Crystal record: EuB2ZrO6 (R-3c)

The starting structure is that of BaB2HfO6 (R3c), with Ba replaced by Eu, and Hf replaced by Zr.

VASP relaxed the atoms and the lattice in PBE+U, with PBE PAW potentials (B, O, Zr_sv, Eu), a 520 eV cutoff, Gaussian smearing of 0.05 eV, U = 6 eV on Eu f and 5×5×5 k-points along the computed cell's own vectors. The spins are collinear and spin–orbit coupling is left out, so no moment has an orbital part. An atom's moment is the part within a sphere round it, so the atoms' moments needn't add up to the cell's. In a test, a search of spin orders like the one below ended with antiparallel spins for three in four known antiferromagnets, and with parallel ones for seven in eight ferromagnets.

Computing times, on virtual CPUs of a shared server
Method | k-points | Work | Runs | Total CPU time
PBE+U (VASP) | 5×5×5 | 1 cell of 20 atoms, relaxed | 4 | 1.8 h
A total includes any relaxation, mostly from another method's geometry, and further runs for band edges, spin states, other properties or references, whose cells and meshes can differ.

The PBE+U formation energy is against the pure elements, each relaxed by the same method. It includes the fitted corrections of Wang et al. (2021) that the Materials Project uses: −0.687 eV for each O. In a test on known compounds, such values lay typically 0.05 eV per atom from measured enthalpies, and over 0.18 in one case of ten. It doesn't show whether the crystal is stable against other compounds.

Property | Method and value
Net spin moment of the 20-atom cell | PBE+U gives 14.00 μB
Formation energy | PBE+U gives −3.347 eV/atom
Volume | PBE+U gives 12.63 Å³ per atom

In PBE+U the state given has parallel spins, and a gap at the computed k-points. Its spins started with sizes of 7 μB on Eu. The crystal was first relaxed from a start with parallel spins, and one other pattern of signs was then tried at that geometry. The first state is the one given. The other had antiparallel spins that cancel, and lay within 1 meV per atom of Eu of it, above or below. So small a difference leaves the true order open. The relaxation kept the symmetry of the atoms and their starting spins. Any distortions of under 0.02 Å were then averaged out. The crystal started in the space group R3c and ended in R-3c.

The crystal is trigonal, R-3c (No. 167, hexagonal axes), with a = 5.074 Å, c = 33.988 Å. These and the sites are of the conventional cell, and the computed one has 20 atoms.

Element | Site | Position | Spin moment in PBE+U (μB)
B | 12c | 0, 0, 0.1305 | 0.00
O | 36f | 0.4256, 0.0370, 0.2035 | −0.01
Zr | 6b | 0, 0, 0 | 0.00
Eu | 6a | 0, 0, 1/4 | 6.73